Monoclinic TaNbSn3S7Se3 from first principles

TaNbSn3S7Se3 was built from Nb2Sn3S7Se3 (Cm; itself made from SnS2 by substitution) by replacing 50% of the Nb by Ta in an ordered pattern.

Method
The geometry is from r2SCAN+D3(BJ) (VASP, 450 eV cutoff) under symmetry constraints. Single-point runs followed with the hybrid HSE06+D3(BJ) (VASP). Values from rev-vdW-DF2 (VASP) follow a separate relaxation.

Computing times, on virtual CPUs of a shared Intel Xeon server
Method | k-points | One run
r2SCAN+D3(BJ) (VASP) | 10×10×3 | not given
r2SCAN+D3(BJ) (GPAW) | 10×10×3 | 29 min on 8 CPUs
rev-vdW-DF2 (VASP) | 10×10×3 | not given
OFR2 (VASP) | 10×10×3 | not given
HSE06+D3(BJ) (VASP) | 5×5×2 | not given
One run is the wall time to compute the 15-atom cell from scratch, at fixed geometry with those k-points, plus any analysis of its bands, orbitals and charges, which differs between methods.

The formation energy's elemental references include the S8 molecule.

Properties
Method | Band gap (eV) | Formation energy (eV/atom) | Volume per atom (Å³)
r2SCAN+D3(BJ) | 0.11 | −0.736 | 23.67
HSE06+D3(BJ) | 0.36 | n/a | n/a
rev-vdW-DF2 | 0.02 | −0.664 | 23.60

Structure
The crystal is monoclinic (Cm). Its primitive cell in POSCAR format:
TaNbSn3S7Se3
1.0
0 -3.6084 0
-6.7788 1.8042 0.1552
0.5441 0 -14.5288
S Se Ta Nb Sn
7 3 1 1 3
Direct
0.1668 0.3335 0.9137
0.8347 0.6694 0.0791
0.7653 0.5307 0.7182
0.4353 0.8706 0.8818
0.0467 0.0934 0.6872
0.9539 0.9079 0.2929
0.6418 0.2835 0.5075
0.3741 0.7481 0.5381
0.5624 0.1248 0.1165
0.2227 0.4454 0.2675
0.2135 0.427 0.6069
0.3776 0.7552 0.1923
0.002 0.004 0.9946
0.6 0.1999 0.8024
0.8033 0.6066 0.4013